Relaxed structures: GaSnSb

A uniaxial stress strained GaSnSb along [1-100]. Positive strain is tensile. Indices refer to the conventional cell of the ordered crystal (P-3m1). The atoms and the rest of the lattice relaxed, so that the only stress is the imposed one.

GaSnSb (P-3m1), relaxed in optB86b-vdW (VASP):
{"group": "P-3m1", "cell": {"a": 4.484, "c": 10.942}, "sites": [["Ga", "2c", 0, 0, 0.1133], ["Sb", "2d", "1/3", "2/3", 0.193], ["Sn", "2d", "1/3", "2/3", 0.4529]]}

GaSnSb (P-3m1), relaxed in OFR2 (VASP):
{"group": "P-3m1", "cell": {"a": 4.429, "c": 10.813}, "sites": [["Ga", "2c", 0, 0, 0.1132], ["Sb", "2d", "1/3", "2/3", 0.1932], ["Sn", "2d", "1/3", "2/3", 0.453]]}

GaSnSb (P-3m1), relaxed in LDA (CP2K):
{"group": "P-3m1", "cell": {"a": 4.387, "c": 10.711}, "sites": [["Ga", "2c", 0, 0, 0.1137], ["Sb", "2d", "1/3", "2/3", 0.1944], ["Sn", "2d", "1/3", "2/3", 0.4544]]}

GaSnSb (P-3m1), -3% uniaxial strain along [1-100], relaxed in r2SCAN (our DFT code):
{"group": "C2/m", "cell": {"a": 7.498, "b": 4.508, "c": 10.944, "beta": 90.67}, "sites": [["Ga", "4i", 0.0012, 0, 0.8873], ["Sb", "4i", 0.1626, 0.5, 0.1942], ["Sn", "4i", 0.1688, 0.5, 0.4522]]}

GaSnSb (P-3m1), -3% uniaxial strain along [1-100], relaxed in PBEsol (our DFT code):
{"group": "C2/m", "cell": {"a": 7.466, "b": 4.494, "c": 10.916, "beta": 90.7}, "sites": [["Ga", "4i", 0.0011, 0, 0.8873], ["Sb", "4i", 0.1622, 0.5, 0.1936], ["Sn", "4i", 0.1691, 0.5, 0.4515]]}

GaSnSb (P-3m1), -3% uniaxial strain along [1-100], relaxed in OFR2 (VASP):
{"group": "C2/m", "cell": {"a": 7.44, "b": 4.475, "c": 10.873, "beta": 90.67}, "sites": [["Ga", "4i", 0.0019, 0, 0.8876], ["Sb", "4i", 0.1617, 0.5, 0.1937], ["Sn", "4i", 0.1689, 0.5, 0.4519]]}

GaSnSb (P-3m1), -3% uniaxial strain along [1-100], relaxed in HSE06 (our DFT code):
{"group": "C2/m", "cell": {"a": 7.501, "b": 4.51, "c": 10.942, "beta": 90.7}, "sites": [["Ga", "4i", 0.0014, 0, 0.8865], ["Sb", "4i", 0.1626, 0.5, 0.1955], ["Sn", "4i", 0.1687, 0.5, 0.4526]]}

GaSnSb (P-3m1), -3% uniaxial strain along [1-100], relaxed in LDA (CP2K):
{"group": "C2/m", "cell": {"a": 7.369, "b": 4.433, "c": 10.77, "beta": 90.68}, "sites": [["Ga", "4i", 0.0011, 0, 0.887], ["Sb", "4i", 0.1624, 0.5, 0.195], ["Sn", "4i", 0.1687, 0.5, 0.4534]]}

GaSnSb (P-3m1), -1.5% uniaxial strain along [1-100], relaxed in r2SCAN (our DFT code):
{"group": "C2/m", "cell": {"a": 7.614, "b": 4.484, "c": 10.915, "beta": 90.33}, "sites": [["Ga", "4i", 0.0007, 0, 0.887], ["Sb", "4i", 0.1647, 0.5, 0.1939], ["Sn", "4i", 0.1677, 0.5, 0.4527]]}

GaSnSb (P-3m1), -1.5% uniaxial strain along [1-100], relaxed in PBEsol (our DFT code):
{"group": "C2/m", "cell": {"a": 7.582, "b": 4.468, "c": 10.883, "beta": 90.33}, "sites": [["Ga", "4i", 0.0006, 0, 0.8869], ["Sb", "4i", 0.1645, 0.5, 0.1934], ["Sn", "4i", 0.1678, 0.5, 0.4522]]}

GaSnSb (P-3m1), -1.5% uniaxial strain along [1-100], relaxed in OFR2 (VASP):
{"group": "C2/m", "cell": {"a": 7.555, "b": 4.451, "c": 10.84, "beta": 90.33}, "sites": [["Ga", "4i", 0.0003, 0, 0.8872], ["Sb", "4i", 0.1649, 0.5, 0.1934], ["Sn", "4i", 0.1678, 0.5, 0.4525]]}

GaSnSb (P-3m1), -1.5% uniaxial strain along [1-100], relaxed in HSE06 (our DFT code):
{"group": "C2/m", "cell": {"a": 7.618, "b": 4.486, "c": 10.915, "beta": 90.33}, "sites": [["Ga", "4i", 0.0007, 0, 0.8862], ["Sb", "4i", 0.1647, 0.5, 0.1953], ["Sn", "4i", 0.1677, 0.5, 0.4531]]}

GaSnSb (P-3m1), -1.5% uniaxial strain along [1-100], relaxed in LDA (CP2K):
{"group": "C2/m", "cell": {"a": 7.483, "b": 4.408, "c": 10.741, "beta": 90.33}, "sites": [["Ga", "4i", 0.0005, 0, 0.8866], ["Sb", "4i", 0.1647, 0.5, 0.1947], ["Sn", "4i", 0.1676, 0.5, 0.4539]]}

GaSnSb (P-3m1), +1.5% uniaxial strain along [1-100], relaxed in r2SCAN (our DFT code):
{"group": "C2/m", "cell": {"a": 7.846, "b": 4.444, "c": 10.858, "beta": 90.31}, "sites": [["Ga", "4i", 0.0007, 0, 0.8864], ["Sb", "4i", 0.1685, 0.5, 0.8066], ["Sn", "4i", 0.1658, 0.5, 0.5462]]}

GaSnSb (P-3m1), +1.5% uniaxial strain along [1-100], relaxed in PBEsol (our DFT code):
{"group": "C2/m", "cell": {"a": 7.813, "b": 4.422, "c": 10.819, "beta": 90.32}, "sites": [["Ga", "4i", 0.0006, 0, 0.8862], ["Sb", "4i", 0.1687, 0.5, 0.8073], ["Sn", "4i", 0.1656, 0.5, 0.5468]]}

GaSnSb (P-3m1), +1.5% uniaxial strain along [1-100], relaxed in OFR2 (VASP):
{"group": "C2/m", "cell": {"a": 7.785, "b": 4.409, "c": 10.781, "beta": 90.32}, "sites": [["Ga", "4i", 0.0003, 0, 0.8864], ["Sb", "4i", 0.1682, 0.5, 0.8071], ["Sn", "4i", 0.1657, 0.5, 0.5465]]}

GaSnSb (P-3m1), +1.5% uniaxial strain along [1-100], relaxed in HSE06 (our DFT code):
{"group": "C2/m", "cell": {"a": 7.85, "b": 4.446, "c": 10.861, "beta": 90.3}, "sites": [["Ga", "4i", 0.0006, 0, 0.8855], ["Sb", "4i", 0.1684, 0.5, 0.8053], ["Sn", "4i", 0.1657, 0.5, 0.5459]]}

GaSnSb (P-3m1), +1.5% uniaxial strain along [1-100], relaxed in LDA (CP2K):
{"group": "C2/m", "cell": {"a": 7.711, "b": 4.368, "c": 10.681, "beta": 90.31}, "sites": [["Ga", "4i", 0.0006, 0, 0.8859], ["Sb", "4i", 0.1685, 0.5, 0.806], ["Sn", "4i", 0.1658, 0.5, 0.5452]]}

GaSnSb (P-3m1), +3% uniaxial strain along [1-100], relaxed in r2SCAN (our DFT code):
{"group": "C2/m", "cell": {"a": 7.962, "b": 4.427, "c": 10.827, "beta": 90.58}, "sites": [["Ga", "4i", 0.0016, 0, 0.886], ["Sb", "4i", 0.1701, 0.5, 0.807], ["Sn", "4i", 0.1649, 0.5, 0.5458]]}

GaSnSb (P-3m1), +3% uniaxial strain along [1-100], relaxed in PBEsol (our DFT code):
{"group": "C2/m", "cell": {"a": 7.929, "b": 4.402, "c": 10.787, "beta": 90.64}, "sites": [["Ga", "4i", 0.0014, 0, 0.8858], ["Sb", "4i", 0.1705, 0.5, 0.8078], ["Sn", "4i", 0.1647, 0.5, 0.5464]]}

GaSnSb (P-3m1), +3% uniaxial strain along [1-100], relaxed in optB86b-vdW (VASP):
{"group": "C2/m", "cell": {"a": 7.999, "b": 4.441, "c": 10.877, "beta": 90.63}, "sites": [["Ga", "4i", 0.0015, 0, 0.886], ["Sb", "4i", 0.1707, 0.5, 0.8078], ["Sn", "4i", 0.1646, 0.5, 0.5462]]}

GaSnSb (P-3m1), +3% uniaxial strain along [1-100], relaxed in OFR2 (VASP):
{"group": "C2/m", "cell": {"a": 7.9, "b": 4.392, "c": 10.748, "beta": 90.62}, "sites": [["Ga", "4i", 0.0003, 0, 0.886], ["Sb", "4i", 0.1692, 0.5, 0.8075], ["Sn", "4i", 0.1649, 0.5, 0.546]]}

GaSnSb (P-3m1), +3% uniaxial strain along [1-100], relaxed in HSE06 (our DFT code):
{"group": "C2/m", "cell": {"a": 7.966, "b": 4.43, "c": 10.833, "beta": 90.57}, "sites": [["Ga", "4i", 0.0016, 0, 0.8852], ["Sb", "4i", 0.1701, 0.5, 0.8056], ["Sn", "4i", 0.1649, 0.5, 0.5454]]}

GaSnSb (P-3m1), +3% uniaxial strain along [1-100], relaxed in LDA (CP2K):
{"group": "C2/m", "cell": {"a": 7.825, "b": 4.351, "c": 10.649, "beta": 90.59}, "sites": [["Ga", "4i", 0.0014, 0, 0.8856], ["Sb", "4i", 0.1703, 0.5, 0.8065], ["Sn", "4i", 0.1651, 0.5, 0.5448]]}

GaSnSb (P-3m1), +3% uniaxial strain along [1-100], other dimensions held, relaxed in r2SCAN (our DFT code):
{"group": "C2/m", "cell": {"a": 7.962, "b": 4.463, "c": 10.887, "beta": 90.0}, "sites": [["Ga", "4i", 0.0014, 0, 0.8861], ["Sb", "4i", 0.1699, 0.5, 0.8066], ["Sn", "4i", 0.165, 0.5, 0.5457]]}

GaSnSb (P-3m1), +3% uniaxial strain along [1-100], other dimensions held, relaxed in PBEsol (our DFT code):
{"group": "C2/m", "cell": {"a": 7.928, "b": 4.444, "c": 10.85, "beta": 90.0}, "sites": [["Ga", "4i", 0.0011, 0, 0.8859], ["Sb", "4i", 0.1701, 0.5, 0.8073], ["Sn", "4i", 0.1648, 0.5, 0.5463]]}

GaSnSb (P-3m1), +3% uniaxial strain along [1-100], other dimensions held, relaxed in OFR2 (VASP):
{"group": "C2/m", "cell": {"a": 7.9, "b": 4.428, "c": 10.814, "beta": 90.0}, "sites": [["Ga", "4i", 0.001, 0, 0.8861], ["Sb", "4i", 0.1698, 0.5, 0.8071], ["Sn", "4i", 0.165, 0.5, 0.5459]]}

GaSnSb (P-3m1), +3% uniaxial strain along [1-100], other dimensions held, relaxed in HSE06 (our DFT code):
{"group": "C2/m", "cell": {"a": 7.966, "b": 4.465, "c": 10.888, "beta": 90.0}, "sites": [["Ga", "4i", 0.0016, 0, 0.8852], ["Sb", "4i", 0.1701, 0.5, 0.8052], ["Sn", "4i", 0.165, 0.5, 0.5454]]}

GaSnSb (P-3m1), +3% uniaxial strain along [1-100], other dimensions held, relaxed in LDA (CP2K):
{"group": "C2/m", "cell": {"a": 7.825, "b": 4.386, "c": 10.711, "beta": 90.0}, "sites": [["Ga", "4i", 0.0015, 0, 0.8857], ["Sb", "4i", 0.1703, 0.5, 0.8061], ["Sn", "4i", 0.1651, 0.5, 0.5448]]}
